Relaxed structures from a DFT study of 3C-SiC (F-43m) with P on 6.25% of the C sites (3.0×10²¹ cm⁻³); periodic array of neutral dopants, at the undoped r2SCAN lattice

They can include metastable forms, forms that only their symmetry keeps from distorting, and reference structures, such as a clean host or a free molecule. Many lattices were held, and may come from another functional.

A doped cell (Si16C15P), relaxed in r2SCAN on the undoped crystal's lattice:
{"group": "I-43m", "cell": {"a": 8.713}, "sites": [["C", "6b", 0, 0, 0.5], ["C", "24g", 0.0002, 0.2536, 0.2536], ["P", "2a", 0, 0, 0], ["Si", "8c", 0.1421, 0.1421, 0.8579], ["Si", "24g", 0.123, 0.123, 0.3753]]}
